Relaxed structures: BN

In BN, one B atom in 18 was replaced by Si, Zn or Hg. All runs used one cell of 36 atoms, in which the atoms and the lattice relaxed.

Hg substituting for B in BN (P63mc), 1 in 18, spin-polarized, relaxed in PBEsol (Quantum ESPRESSO):
{"group": "R3m", "cell": {"a": 7.81, "c": 12.99}, "sites": [["B", "3a", 0, 0, 0.2218], ["B", "3a", 0, 0, 0.8909], ["B", "9b", 0.2172, 0.4344, 0.0518], ["B", "9b", 0.221, 0.4421, 0.3962], ["B", "9b", 0.2214, 0.4428, 0.7206], ["B", "18c", 0.0051, 0.3372, 0.8878], ["Hg", "3a", 0, 0, 0.5625], ["N", "3a", 0, 0, 0.0141], ["N", "3a", 0, 0, 0.347], ["N", "3a", 0, 0, 0.7131], ["N", "9b", 0.1969, 0.3938, 0.1678], ["N", "9b", 0.2189, 0.4377, 0.5176], ["N", "9b", 0.2214, 0.4428, 0.8467], ["N", "18c", 0.0026, 0.3358, 0.3453]]}
